Na6Si2O7 (P2/c)

This crystal was derived from Ag6Si2O7 (P2/c) by replacing Ag by Na.

r2SCAN: meta-GGA DFT (VASP), gave the structure
G0W0@r2SCAN: many-body GW (VASP), at the r2SCAN geometry
PBEsol: plane-wave DFT (Quantum ESPRESSO), relaxed for itself

Computing times, on virtual CPUs of a shared AMD EPYC server
Method | k-points | One run
r2SCAN (VASP) | 4×6×3 | not given
PBEsol (Quantum ESPRESSO) | 4×6×3 | 6 min on 16 CPUs
HSEsol (VASP) | 2×3×2 | not given
G0W0@r2SCAN (VASP) | 2×2×1 | not given
evGW0@r2SCAN (VASP) | 2×2×1 | not given
G0W0+BSE (VASP) | 3×4×2 | not given
One run is the wall time to compute the 30-atom cell from scratch, at fixed geometry with those k-points, plus any analysis of its bands, orbitals and charges, which differs between methods. The time of a method with +BSE in its name includes its semilocal bands and screening, but not the run whose gap it borrows.

The G0W0@r2SCAN gap is rough, as its basis and k-mesh aren't fully converged.

The crystal is monoclinic, P2/c (No. 13), with a = 8.328 Å, b = 5.228 Å, c = 10.155 Å, β = 118.8°. Its sites are O 4g (0.246, 0.194, 0.0468), 2e (0, 0.187, 3/4), 4g (0.365, 0.212, 0.8452), 4g (0.191, 0.384, 0.3788); Si 4g (0.204, 0.693, 0.3829); Na 4g (0.330, 0.232, 0.6116), 4g (0.061, 0.184, 0.1483), 4g (0.564, 0.219, 0.1261). Na has 4 O at 2.22 to 2.52 Å; Si has 4 O at 1.61 to 1.70 Å.

Property | Method and value
Band gap (eV) | r2SCAN gives 3.98, G0W0@r2SCAN gives 6.25, PBEsol gives 3.24
Formation energy (eV/atom) | r2SCAN gives −2.393, PBEsol gives −2.201
Volume per atom (Å³) | r2SCAN gives 12.91, PBEsol gives 13.26
Harmonic-mean electron mass (m_e) | r2SCAN gives 0.489

In r2SCAN the gap is indirect; the valence edge is mainly O p; the conduction edge is mainly Na s and O s. The self-consistent evGW0@r2SCAN in the program VASP gives a band gap of 6.52 eV. Excitons were added by the Bethe-Salpeter equation (G0W0+BSE, in VASP), on PBEsol bands moved rigidly to the gap of G0W0@r2SCAN. In tests, such excitons' binding energies lay up to 35% above those of published calculations. The ions are held still. In a polar crystal their screening weakens the real binding, at times severalfold if it is well under 1 eV. The equation's k-mesh and limited bands can put its refractive index 5% off, or 10% near the absorption edge. Too narrow a borrowed gap puts the excitons too low by as much, and an index too high. In G0W0+BSE, the lowest direct exciton's binding energy is 1.13 eV and the mean refractive index at 589 nm is 1.59. The binding energy counts from the smallest direct gap, and that exciton is dark or weak.

At 0 K, the machine-learned potential SevenNet-0 finds a vibration that is very soft or unstable.